Relaxed structures: Ti3SiO8

Biaxial strain was applied to Ti3SiO8 in the (001) plane. Positive strain is tensile. Indices refer to the conventional cell of the ordered crystal (C2/m). The atoms and the rest of the lattice relaxed, so that the only stress is the imposed one.

Ti3SiO8 (C2/m), -0.8% biaxial strain in the (001) plane, relaxed in PBE (VASP):
{"group": "C2/m", "cell": {"a": 8.966, "b": 5.78, "c": 4.594, "beta": 90.19}, "sites": [["O", "4i", 0.1447, 0, 0.6809], ["O", "4i", 0.1473, 0.5, 0.7104], ["O", "8j", 0.0963, 0.2702, 0.1827], ["Si", "2b", 0, 0.5, 0], ["Ti", "2a", 0, 0, 0], ["Ti", "4f", 0.25, 0.25, 0.5]]}

Ti3SiO8 (C2/m), +0.8% biaxial strain in the (001) plane, relaxed in PBE (VASP):
{"group": "C2/m", "cell": {"a": 9.11, "b": 5.873, "c": 4.513, "beta": 90.11}, "sites": [["O", "4i", 0.1486, 0, 0.6863], ["O", "4i", 0.1501, 0.5, 0.7156], ["O", "8j", 0.0929, 0.2701, 0.1886], ["Si", "2b", 0, 0.5, 0], ["Ti", "2a", 0, 0, 0], ["Ti", "4f", 0.25, 0.25, 0.5]]}

Ti3SiO8 (C2/m), +1.6% biaxial strain in the (001) plane, relaxed in PBE (VASP):
{"group": "C2/m", "cell": {"a": 9.182, "b": 5.919, "c": 4.473, "beta": 90.07}, "sites": [["O", "4i", 0.1501, 0, 0.6885], ["O", "4i", 0.1511, 0.5, 0.7177], ["O", "8j", 0.0916, 0.27, 0.1911], ["Si", "2b", 0, 0.5, 0], ["Ti", "2a", 0, 0, 0], ["Ti", "4f", 0.25, 0.25, 0.5]]}

Ti3SiO8 (C2/m), +1.6% biaxial strain in the (001) plane, other dimensions held, relaxed in PBE (VASP):
{"group": "C2/m", "cell": {"a": 9.182, "b": 5.919, "c": 4.553, "beta": 90.15}, "sites": [["O", "4i", 0.149, 0, 0.6856], ["O", "4i", 0.1506, 0.5, 0.7139], ["O", "8j", 0.0926, 0.2701, 0.1874], ["Si", "2b", 0, 0.5, 0], ["Ti", "2a", 0, 0, 0], ["Ti", "4f", 0.25, 0.25, 0.5]]}
